Relaxed structures: ScTaInAs

In ScTaInAs, every In atom was replaced by Mg or Zn. Each began in the structure of ScTaInAs, and the atoms and the lattice relaxed within its symmetry.

ScTaInAs (Pmmn), unstable to distortion according to a learned potential, relaxed in PBEsol (VASP):
{"group": "Pmmn", "origin": 2, "cell": {"a": 3.435, "b": 5.493, "c": 8.623}, "sites": [["As", "2b", 0.25, 0.75, 0.118], ["In", "2b", 0.25, 0.75, 0.6054], ["Sc", "2a", 0.25, 0.25, 0.1125], ["Ta", "2a", 0.25, 0.25, 0.6675]]}

ScTaMgAs (Pmmn), unstable to distortion according to a learned potential, relaxed in PBEsol (VASP):
{"group": "Pmmn", "origin": 2, "cell": {"a": 3.342, "b": 5.359, "c": 9.009}, "sites": [["As", "2b", 0.25, 0.75, 0.1021], ["Mg", "2b", 0.25, 0.75, 0.5817], ["Sc", "2a", 0.25, 0.25, 0.1237], ["Ta", "2a", 0.25, 0.25, 0.6923]]}

ScTaZnAs (Pmmn), unstable to distortion according to a learned potential, relaxed in PBEsol (VASP):
{"group": "Pmmn", "origin": 2, "cell": {"a": 3.553, "b": 5.268, "c": 7.773}, "sites": [["As", "2b", 0.25, 0.75, 0.1361], ["Sc", "2a", 0.25, 0.25, 0.1152], ["Ta", "2a", 0.25, 0.25, 0.6284], ["Zn", "2b", 0.25, 0.75, 0.6199]]}

ScTaMgAs (Pmmn), held on the lattice of ScTaInAs, relaxed in r2SCAN (VASP):
{"group": "Pmmn", "origin": 2, "cell": {"a": 3.516, "b": 5.566, "c": 8.566}, "sites": [["As", "2b", 0.25, 0.75, 0.1073], ["Mg", "2b", 0.25, 0.75, 0.5865], ["Sc", "2a", 0.25, 0.25, 0.1201], ["Ta", "2a", 0.25, 0.25, 0.6875]]}

ScTaMgAs (Pmmn), held on the lattice of ScTaInAs, relaxed in PBEsol (VASP):
{"group": "Pmmn", "origin": 2, "cell": {"a": 3.435, "b": 5.493, "c": 8.623}, "sites": [["As", "2b", 0.25, 0.75, 0.1024], ["Mg", "2b", 0.25, 0.75, 0.5845], ["Sc", "2a", 0.25, 0.25, 0.1238], ["Ta", "2a", 0.25, 0.25, 0.6904]]}
